Relaxed structures: ZrTiTe4

Biaxial strain was applied to a sheet of ZrTiTe4 in its plane. Positive strain is tensile. Only the atoms relaxed in the strained cells.

A sheet of ZrTiTe4, relaxed in PBEsol:
6
Lattice="0 3.7592 0 -6.5984 0 0 0 0 16.4895" pbc="T T F"
Te -4.485 0 6.441
Te -1.037 1.88 6.501
Ti 0 0 8.245
Zr -3.299 1.88 8.245
Te -2.113 0 10.049
Te -5.561 1.88 9.988

A sheet of ZrTiTe4, -1.2% biaxial strain in its plane, relaxed in PBEsol:
6
Lattice="0 3.714 0 -6.5199 0 0 0 0 16.4895" pbc="T T F"
Te -4.435 0 6.416
Te -1.027 1.857 6.476
Ti 0 0 8.245
Zr -3.26 1.857 8.245
Te -5.493 1.857 10.014
Te -2.084 0 10.074

A sheet of ZrTiTe4, +1.2% biaxial strain in its plane, relaxed in PBEsol:
6
Lattice="0 3.8042 0 -6.6782 0 0 0 0 16.4895" pbc="T T F"
Te -4.541 0 6.463
Te -1.05 1.902 6.522
Ti 0 0 8.245
Zr -3.339 1.902 8.245
Te -2.137 0 10.027
Te -5.628 1.902 9.968

A sheet of ZrTiTe4, +2.4% biaxial strain in its plane, relaxed in PBEsol:
6
Lattice="0 3.8493 0 -6.7574 0 0 0 0 16.4895" pbc="T T F"
Te -4.593 0 6.49
Te -1.061 1.925 6.546
Ti 0 0 8.245
Zr -3.379 1.925 8.245
Te -5.696 1.925 9.943
Te -2.164 0 9.999
